Pb2SnSeTe2 (Immm)

The starting structure is that of PbTe (Fm-3m), with 1/3 of the Pb replaced by Sn and 1/3 of the Te replaced by Se in one ordered arrangement.

Method
Structure relaxed by PBEsol in the program VASP. Also run on that structure: the hybrid HSE06 (VASP) and r2SCAN (VASP). Relaxed separately: the machine-learned potential PET-OMat-S.

Computing times, on virtual CPUs of a shared Intel Xeon server
Method | k-points | One run
PBEsol (VASP) | 8×8×8 | 1.8 min on 4 CPUs
r2SCAN (VASP) | 8×8×8 | 3.3 min on 4 CPUs
HSE06 (VASP) | 5×5×5 | 32 min on 16 CPUs
PET-OMat-S | n/a | under 1 s on 1 CPU
One run is the wall time to compute the 6-atom cell from scratch, at fixed geometry with those k-points, plus any analysis of its bands, orbitals and charges, which differs between methods.

A machine-learned potential finds that this structure, once disturbed, distorts and gains at least 8 meV per atom. Spin-orbit coupling is left out of the properties listed below, though the crystal holds Pb and Te.

Properties
Band gap (eV): PBEsol gives 0.14, HSE06 gives 0.53, r2SCAN gives 0.39
Formation energy (eV/atom): PBEsol gives −0.379, PET-OMat-S gives −0.410
Volume per atom (Å³): PBEsol gives 31.09, PET-OMat-S gives 32.95
Bulk modulus (GPa): PET-OMat-S gives 42
Harmonic-mean electron mass (m_e): r2SCAN gives 0.135
Highest TO phonon at Γ (cm⁻¹): PBEsol gives 122, PET-OMat-S gives 116

The PBEsol gap is so narrow that the bands may be crossed or inverted.

Stability
The polar vibrations of monochalcogenides of Ge, Sn or Pb are sensitive to the pseudopotential, the basis and, with a narrow gap or none, the k-mesh. Under one functional, two programs can differ on them by tens of cm⁻¹, and even on whether the cell is stable, so a difference between methods needn't come from the functional. At 0 K, PBEsol finds it unstable, with imaginary vibration at the zone centre (down to 70i cm⁻¹).

Structure
Orthorhombic, Immm (No. 71), with a = 4.433 Å, b = 6.314 Å, c = 13.328 Å
Se 2c (0, 0, 1/2)
Sn 2b (1/2, 0, 0)
Te 4i (0, 0, 0.1666)
Pb 4j (0, 1/2, 0.1570)

Sn has 2 Se at 3.16 and 4 Te at 3.14 Å.